Orthorhombic KRbMnF5 from first principles

KRbMnF5 was built from Rb2MnF5 (P4/mmm) by replacing 50% of the Rb by K in an ordered pattern.

Method
The geometry is from HSE06 (VASP, 520 eV cutoff) under symmetry constraints. Single-point runs followed with optB88-vdW+U+SOC (VASP; U = 4.5 eV on Mn d). Values from r2SCAN (VASP) follow a separate relaxation.

Computing times, on virtual CPUs of a shared Intel Xeon server
Method | k-points | One run
HSE06 (VASP) | 2×2×3 | not given
r2SCAN (VASP) | 4×4×6 | not given
optB88-vdW+U+SOC (VASP) | 4×4×6 | not given
rSCAN (GPAW) | 4×4×6 | 10 min on 8 CPUs
B3PW91 (VASP) | 2×2×3 | not given
PBEsol+DMFT (w2dynamics) | 8×6×6 | not given
One run is the wall time to compute the 8-atom cell from scratch, at fixed geometry with those k-points, plus any analysis of its bands, orbitals and charges, which differs between methods. Semilocal runs correct the energies, forces and stresses of HSE06 (VASP) for a coarse k-mesh, and a single run's time leaves them out. DMFT's k-points and times are for primitive cells, which can have fewer atoms, and one run covers its bands and all the iterations of its loop.

The formation energy's elemental references include antiferromagnetic fcc Mn. The HSE06 k-mesh is coarse, which can put its gap about 0.1 eV off. The spins were started parallel, and another order may lie lower.

Structure
Orthorhombic, Pmmm (No. 47), with a = 4.148 Å, b = 5.856 Å, c = 6.147 Å
F 1b (1/2, 0, 0), 4u (0, 0.226, 0.214)
Mn 1a (0, 0, 0)
K 1f (1/2, 1/2, 0)
Rb 1d (1/2, 0, 1/2)

Mn has 6 F at 1.86 to 2.07 Å.

Properties
Property | HSE06 | r2SCAN | optB88-vdW+U+SOC
Band gap (eV) | 3.00 | 0.53 | 1.66
Formation energy (eV/atom) | −2.882 | −3.020 | n/a
Spin moment per atom (μB) | 0.50 | 0.50 | 0.50
Volume per atom (Å³) | 18.67 | 17.84 | n/a
Bulk modulus (GPa) | 23 | 26 | n/a
Shear modulus (GPa) | 9 | 12 | n/a

In HSE06 the conduction edge is mainly Mn d and F p. Local-orbital LDA+U in the program SIESTA disagrees on the volume per atom, giving 16.25 Å³. Dynamical mean-field theory (PBEsol+DMFT in w2dynamics; U = 6.8 eV and J = 0.76 eV on Mn d; a static U of 12 eV on F p) describes the paramagnet at 600 K. Such results depend on U and J. The paramagnet is an insulator, but the Monte Carlo doesn't settle the size of its gap. It has unscreened d moments of up to 3.9 μB.

Stability
At 0 K, PBEsol in the program VASP finds no imaginary vibration at the zone centre, though PBEsol in the program GPAW finds almost no stiffness against one strain.